Relaxed structures: VNiF

Films of VNiF with (11-20) faces were cut to different thicknesses. Each has the bulk's composition, and bare surfaces. Indices refer to the conventional cell of the ordered crystal (R3m). The in-plane lattice was held at the bulk's, and all atoms relaxed.

VNiF (R3m), relaxed in PBE (Quantum ESPRESSO):
{"group": "R3m", "cell": {"a": 2.619, "c": 17.674}, "sites": [["F", "3a", 0, 0, 0.0907], ["Ni", "3a", 0, 0, 0.2322], ["V", "3a", 0, 0, 0.6771]]}

The (11-20) surface of VNiF (R3m), 3.9 Å film, relaxed in PBE (Quantum ESPRESSO):
9
Lattice="6.0824 0.0126 0 -1.137 4.3918 0 0 0 15.62" pbc="T T F"
F -0.13 2.603 6.283
Ni 3.239 1.915 6.628
V 0.791 4.298 6.703
F 0.15 0.259 7.81
V 1.216 2.093 7.81
Ni 2.828 4.209 7.81
V 0.791 4.298 8.917
Ni 3.239 1.915 8.992
F -0.13 2.603 9.337

The (11-20) surface of VNiF (R3m), 5.2 Å film, relaxed in PBE (Quantum ESPRESSO):
12
Lattice="6.0824 0.0126 0 -1.137 4.3918 0 0 0 16.93" pbc="T T F"
F -0.082 2.666 6.271
Ni 3.325 1.843 6.707
V 0.784 4.316 6.841
F 0.059 0.378 7.521
V 1.252 2.072 7.699
Ni 2.846 4.121 7.807
Ni 3.415 1.925 9.123
V 0.683 4.268 9.231
F -0.509 2.574 9.409
V 1.353 2.12 10.089
Ni 2.757 4.039 10.223
F 0.486 0.47 10.659

The (11-20) surface of VNiF (R3m), 6.6 Å film, relaxed in PBE (Quantum ESPRESSO):
15
Lattice="6.0824 0.0126 0 -1.137 4.3918 0 0 0 18.24" pbc="T T F"
F 0.013 2.688 6.221
V 1.974 0.025 6.718
Ni 3.372 1.922 6.76
F 0.156 0.275 7.664
V 1.243 2.033 7.756
Ni 2.768 4.129 7.863
Ni 3.296 1.919 9.12
F -0.401 2.473 9.12
V 0.504 4.272 9.12
Ni 2.768 4.129 10.377
V 1.243 2.033 10.484
F 0.156 0.275 10.576
V 1.974 0.025 11.522
Ni 3.372 1.922 11.48
F 0.013 2.688 12.019
